Relaxed structures: MoSeTe

In MoSeTe, one Te atom in 8 was replaced by P, Sb or Bi. All runs used one cell of 24 atoms, in which the atoms and the lattice relaxed.

P substituting for Te in MoSeTe (P63mc), 1 in 8, spin-polarized, relaxed in rev-vdW-DF2 (VASP):
{"group": "P3m1", "cell": {"a": 6.813, "c": 13.294}, "sites": [["Mo", "1a", 0, 0, 0.7438], ["Mo", "1b", "1/3", "2/3", 0.2472], ["Mo", "3d", 0.3229, 0.1615, 0.2469], ["Mo", "3d", 0.5003, 0.0005, 0.7425], ["P", "1a", 0, 0, 0.3594], ["Se", "1a", 0, 0, 0.119], ["Se", "1b", "1/3", "2/3", 0.6215], ["Se", "3d", 0.001, 0.5005, 0.126], ["Se", "3d", 0.3311, 0.1655, 0.6209], ["Te", "1b", "1/3", "2/3", 0.8842], ["Te", "3d", 0.3342, 0.1671, 0.8846], ["Te", "3d", 0.5007, 0.0013, 0.3873]]}

Sb substituting for Te in MoSeTe (P63mc), 1 in 8, relaxed in rev-vdW-DF2 (VASP):
{"group": "P3m1", "cell": {"a": 6.826, "c": 13.385}, "sites": [["Mo", "1a", 0, 0, 0.7439], ["Mo", "1b", "1/3", "2/3", 0.2425], ["Mo", "3d", 0.0001, 0.5001, 0.7439], ["Mo", "3d", 0.3295, 0.1648, 0.242], ["Sb", "1a", 0, 0, 0.3916], ["Se", "1a", 0, 0, 0.1208], ["Se", "1b", "1/3", "2/3", 0.6229], ["Se", "3d", 0.333, 0.1665, 0.623], ["Se", "3d", 0.5003, 0.0006, 0.1221], ["Te", "1b", "1/3", "2/3", 0.8844], ["Te", "3d", 0.3333, 0.1667, 0.8842], ["Te", "3d", 0.5001, 0.0001, 0.3828]]}

Bi substituting for Te in MoSeTe (P63mc), 1 in 8, relaxed in rev-vdW-DF2 (VASP):
{"group": "P3m1", "cell": {"a": 6.838, "c": 13.434}, "sites": [["Bi", "1a", 0, 0, 0.3983], ["Mo", "1a", 0, 0, 0.745], ["Mo", "1b", "1/3", "2/3", 0.2406], ["Mo", "3d", 0.0005, 0.5003, 0.7451], ["Mo", "3d", 0.3303, 0.1652, 0.2399], ["Se", "1a", 0, 0, 0.1204], ["Se", "1b", "1/3", "2/3", 0.6243], ["Se", "3d", 0.3337, 0.1669, 0.6247], ["Se", "3d", 0.5005, 0.001, 0.1209], ["Te", "1b", "1/3", "2/3", 0.8851], ["Te", "3d", 0.0003, 0.5001, 0.3802], ["Te", "3d", 0.3332, 0.1666, 0.8847]]}
